Relaxed structures: Al2Te3

In Al2Te3, every Te atom was replaced by S or Se. Each began in the structure of Al2Te3, and the atoms and the lattice relaxed within its symmetry.

Al2Te3 (I41md), relaxed in mBEEF (VASP):
{"group": "I4_1md", "cell": {"a": 7.795, "c": 12.039}, "sites": [["Al", "8b", 0, 0.2294, 0.7495], ["Te", "4a", 0, 0, 0.3765], ["Te", "8b", 0, 0.2502, 0.9682]]}

Al2Te3 (I41md), relaxed in r2SCAN+D3(BJ) (GPAW):
{"group": "I4_1md", "cell": {"a": 7.687, "c": 11.717}, "sites": [["Al", "8b", 0, 0.2296, 0.7489], ["Te", "4a", 0, 0, 0.3684], ["Te", "8b", 0, 0.2436, 0.9729]]}

Al2Te3 (I41md), relaxed in WC (SIESTA):
{"group": "I4_1md", "cell": {"a": 7.71, "c": 11.81}, "sites": [["Al", "8b", 0, 0.2302, 0.7491], ["Te", "4a", 0, 0, 0.367], ["Te", "8b", 0, 0.2414, 0.9734]]}

Al2S3 (I41md), relaxed in mBEEF (VASP):
{"group": "I4_1md", "cell": {"a": 6.751, "c": 10.617}, "sites": [["Al", "8b", 0, 0.2286, 0.7498], ["S", "4a", 0, 0, 0.3868], ["S", "8b", 0, 0.2544, 0.9628]]}

Al2Se3 (I41md), relaxed in HSE06 (VASP):
{"group": "I4_1md", "cell": {"a": 7.087, "c": 11.104}, "sites": [["Al", "8b", 0, 0.2296, 0.7498], ["Se", "4a", 0, 0, 0.3791], ["Se", "8b", 0, 0.2479, 0.9666]]}

Al2Se3 (I41md), relaxed in PBEsol (GPAW):
{"group": "I4_1md", "cell": {"a": 7.04, "c": 10.974}, "sites": [["Al", "8b", 0, 0.2298, 0.7496], ["Se", "4a", 0, 0, 0.3737], ["Se", "8b", 0, 0.2431, 0.9696]]}

Al2Se3 (I41md), relaxed in mBEEF (VASP):
{"group": "I4_1md", "cell": {"a": 7.119, "c": 11.132}, "sites": [["Al", "8b", 0, 0.2292, 0.7497], ["Se", "4a", 0, 0, 0.3814], ["Se", "8b", 0, 0.251, 0.9656]]}

Al2Se3 (I41md), relaxed in r2SCAN+D3(BJ) (GPAW):
{"group": "I4_1md", "cell": {"a": 7.044, "c": 10.922}, "sites": [["Al", "8b", 0, 0.2296, 0.7494], ["Se", "4a", 0, 0, 0.3747], ["Se", "8b", 0, 0.2453, 0.9692]]}

Al2Se3 (I41md), relaxed in WC (SIESTA):
{"group": "I4_1md", "cell": {"a": 7.085, "c": 11.013}, "sites": [["Al", "8b", 0, 0.2306, 0.7496], ["Se", "4a", 0, 0, 0.3726], ["Se", "8b", 0, 0.2435, 0.9701]]}
